Crystal record: Fe9Al2Ga (C2/m)

This crystal was derived from Fe3Ga (Fm-3m) by replacing 66.7% of the Ga by Al in an ordered pattern, then rearranging the Al and Ga atoms into a pattern of space group C2/m.

Method
We optimised the atoms and lattice with plane-wave PBEsol in our DFT code, keeping the symmetry. We then ran the hybrid HSE06 (our DFT code) on the result. For comparison we relaxed it with the machine-learned potential MACE-MPA-0.

Computing times, on virtual CPUs of a shared AMD EPYC server
Method | k-points | One run
PBEsol (our DFT code) | 5×6×6 | 2.5 min on 4 CPUs
r2SCAN (VASP) | 5×6×6 | not given
HSE06 (our DFT code) | 5×6×6 | 6.3 min on 16 CPUs
HSEsol (our DFT code) | 5×6×6 | 7.5 min on 16 CPUs
MACE-MPA-0 | n/a | 1.2 s on 1 CPU
PBEsol+DMFT (w2dynamics) | 6×6×6 | not given
One run is the wall time to compute the 24-atom cell from scratch, at fixed geometry with those k-points, plus any analysis of its bands, orbitals and charges, which differs between methods. DMFT's k-points and times are for primitive cells, which can have fewer atoms, and one run covers its bands and all the iterations of its loop.

HSE06 tends to make a metal's bands too wide and its moments too large, so a GGA is often nearer to measurement. The density of states is a broadened average over interpolated bands, and can be 20% or more from the value at the Fermi level itself. The spins were started parallel, and another order may lie lower.

Structure
The crystal is monoclinic, C2/m (No. 12), with a = 6.932 Å, b = 12.021 Å, c = 6.933 Å, β = 109.4°. Its sites are Fe 8j (1/4, 0.1661, 0.248), 4i (0.748, 0, 0.249), 8j (0.375, 0.3334, 0.126), 8j (0.125, 0.3331, 0.376), 4i (0.375, 0, 0.125), 4i (0.125, 0, 0.375); Al 2a (0, 0, 0), 2d (0, 1/2, 1/2), 4g (0, 0.3332, 0); Ga 4h (0, 0.1666, 1/2).

Properties
Property | Method and value
Formation energy (eV/atom) | PBEsol gives −0.168, MACE-MPA-0 gives −0.174
Spin moment per atom (μB) | PBEsol gives 1.45, HSE06 gives 2.00
Volume per atom (Å³) | PBEsol gives 11.35, MACE-MPA-0 gives 12.15
Bulk modulus (GPa) | MACE-MPA-0 gives 171
Density of states within 0.4 eV of E_F (states/eV per atom) | PBEsol gives 1.03, HSE06 gives 0.34

It has no band gap in PBEsol, and the states at the Fermi level are mainly Fe d. It has none in HSE06 or HSEsol either. Dynamical mean-field theory (PBEsol+DMFT in w2dynamics; U = 6.6 eV and J = 0.82 eV on Fe d) describes the paramagnet at 600 K. Such results depend on U and J. The paramagnet is a bad metal, in which d electrons of Fe scatter too strongly to form quasiparticles, so it has no mass enhancement. It has unscreened d moments of up to 2.2 μB.

Stability
At 0 K, MACE-MPA-0 finds no imaginary vibration at the zone centre.